Relaxed structures: Sn2BiSbSe5

In Sn2BiSbSe5, every Sb atom was replaced by P, Sc or As. Each began in the structure of Sn2BiSbSe5, and the atoms and the lattice relaxed within its symmetry.

Sn2BiSbSe5 (Cmc21), unstable to distortion according to a learned potential, relaxed in PBEsol (VASP):
{"group": "Cmc2_1", "cell": {"a": 4.044, "b": 17.463, "c": 14.369}, "sites": [["Bi", "4a", 0, 0.0486, 0.9963], ["Sb", "4a", 0, 0.2728, 0.5841], ["Se", "4a", 0, 0.0143, 0.3119], ["Se", "4a", 0, 0.1139, 0.5654], ["Se", "4a", 0, 0.2045, 0.9489], ["Se", "4a", 0, 0.2334, 0.2272], ["Se", "4a", 0, 0.4319, 0.6347], ["Sn", "4a", 0, 0.3687, 0.8267], ["Sn", "4a", 0, 0.404, 0.2028]]}

Sn2BiSbSe5 (Cmc21), unstable to distortion according to a learned potential, relaxed in r2SCAN-L (VASP):
{"group": "Cmc2_1", "cell": {"a": 4.104, "b": 18.358, "c": 14.562}, "sites": [["Bi", "4a", 0, 0.0427, 0.0033], ["Sb", "4a", 0, 0.2816, 0.5739], ["Se", "4a", 0, 0.0228, 0.3214], ["Se", "4a", 0, 0.1177, 0.5768], ["Se", "4a", 0, 0.184, 0.9394], ["Se", "4a", 0, 0.2298, 0.2099], ["Se", "4a", 0, 0.4253, 0.6352], ["Sn", "4a", 0, 0.3749, 0.8311], ["Sn", "4a", 0, 0.3835, 0.2072]]}

Sn2BiAsSe5 (Cmc21), unstable to distortion according to a learned potential, relaxed in r2SCAN (VASP):
{"group": "Cmc2_1", "cell": {"a": 4.012, "b": 17.529, "c": 15.24}, "sites": [["As", "4a", 0, 0.2747, 0.5902], ["Bi", "4a", 0, 0.0541, 0.0029], ["Se", "4a", 0, 0.0088, 0.3171], ["Se", "4a", 0, 0.1318, 0.5684], ["Se", "4a", 0, 0.2043, 0.9667], ["Se", "4a", 0, 0.2267, 0.2093], ["Se", "4a", 0, 0.4405, 0.6313], ["Sn", "4a", 0, 0.3822, 0.8161], ["Sn", "4a", 0, 0.39, 0.1961]]}

Sn2BiAsSe5 (Cmc21), unstable to distortion according to a learned potential, relaxed in r2SCAN-L (VASP):
{"group": "Cmc2_1", "cell": {"a": 4.02, "b": 17.651, "c": 15.192}, "sites": [["As", "4a", 0, 0.2718, 0.5896], ["Bi", "4a", 0, 0.0572, 0.0024], ["Se", "4a", 0, 0.0114, 0.318], ["Se", "4a", 0, 0.1299, 0.5686], ["Se", "4a", 0, 0.2065, 0.9643], ["Se", "4a", 0, 0.2289, 0.2094], ["Se", "4a", 0, 0.4399, 0.6313], ["Sn", "4a", 0, 0.3806, 0.817], ["Sn", "4a", 0, 0.3908, 0.1974]]}

Sn2BiAsSe5 (Cmc21), held on the lattice of Sn2BiSbSe5, relaxed in PBEsol (VASP):
{"group": "Cmc2_1", "cell": {"a": 4.05, "b": 17.445, "c": 14.355}, "sites": [["As", "4a", 0, 0.2721, 0.5883], ["Bi", "4a", 0, 0.0545, 0.9988], ["Se", "4a", 0, 0.0137, 0.3123], ["Se", "4a", 0, 0.1249, 0.5626], ["Se", "4a", 0, 0.2094, 0.9626], ["Se", "4a", 0, 0.2316, 0.217], ["Se", "4a", 0, 0.4325, 0.6335], ["Sn", "4a", 0, 0.3725, 0.825], ["Sn", "4a", 0, 0.3979, 0.1979]]}
